Magnetic moments of NdCo4C (P6/mmm)

The starting structure is that of ErCo4B (P6/mmm), with Er replaced by Nd, and B replaced by C.

VASP relaxed the atoms and the lattice in PBE, with PBE PAW potentials (C, Co, Nd_3), a 520 eV cutoff, Gaussian smearing of 0.1 eV and 6×6×4 k-points along the computed cell's own vectors. The spins are collinear and spin–orbit coupling is left out, so no moment has an orbital part. An atom's moment is the part within a sphere round it, so the atoms' moments needn't add up to the cell's. In a test, such moments on V to Ni lay typically 0.2 to 0.4 μB from measured ordered moments. In a test, a search of spin orders like the one below ended with antiparallel spins for three in four known antiferromagnets, and with parallel ones for seven in eight ferromagnets.

Computing times, on virtual CPUs of a shared Intel Xeon server
Method | k-points | Work | Runs | Total CPU time
PBE (VASP) | 6×6×4 | 1 cell of 12 atoms, relaxed | 6 | 7.6 h
A total includes any relaxation, mostly from another method's geometry, and further runs for band edges, spin states, other properties or references, whose cells and meshes can differ.

A machine-learned potential finds that the relaxed structure, once disturbed, distorts and gains about 6 meV per atom or more. The 4f electrons of Nd are frozen in the core, as in Nd³⁺, so no computed moment includes theirs. By Hund's rules the free ion has 3.27 μB, from spin and orbit together, and a crystal's field can lower that. The PBE formation energy is against the pure elements, each relaxed by the same method, and has no fitted corrections. In a test on known compounds, such values lay typically 0.05 eV per atom from measured enthalpies, and over 0.18 in one case of ten. It doesn't show whether the crystal is stable against other compounds.

The crystal is hexagonal (P6/mmm). Its 12-atom cell in JSON:
{"lattice_angstrom": [[5.0837, 0.0, 0.0], [-2.5418, 4.4026, 0.0], [0.0, 0.0, 6.6935]], "species": ["C", "C", "Co", "Co", "Co", "Co", "Co", "Co", "Co", "Co", "Nd", "Nd"], "fractional": [[0.6667, 0.3333, 0.5], [0.3333, 0.6667, 0.5], [0.6667, 0.3333, 0.0], [0.3333, 0.6667, 0.0], [0.5, 0.5, 0.6962], [0.5, 0.0, 0.6962], [0.0, 0.5, 0.6962], [0.5, 0.5, 0.3038], [0.5, 0.0, 0.3038], [0.0, 0.5, 0.3038], [0.0, 0.0, 0.0], [0.0, 0.0, 0.5]]}

Spin moments in μB, without the 4f electrons of Nd, in the same order of atoms:
PBE: −0.02 −0.02 1.66 1.66 0.49 0.49 0.49 0.49 0.49 0.49 −0.13 −0.10

Net spin moment of the 12-atom cell, without the 4f electrons of Nd: PBE gives 5.68 μB
Formation energy: PBE gives −0.083 eV/atom
Volume: PBE gives 12.48 Å³ per atom

In PBE the state given has parallel spins, and no gap or one of under 0.1 eV. Its spins started with sizes of 2.5 μB on Co. The crystal was first relaxed from a start with parallel spins, and two other patterns of signs were then tried at that geometry. The first state is the one given. The nearest other had antiparallel spins that cancel, and lay 16 meV per atom of Co above it. An order that wasn't tried may lie lower. The relaxation kept the symmetry of the atoms and their starting spins. Any distortions of under 0.02 Å were then averaged out.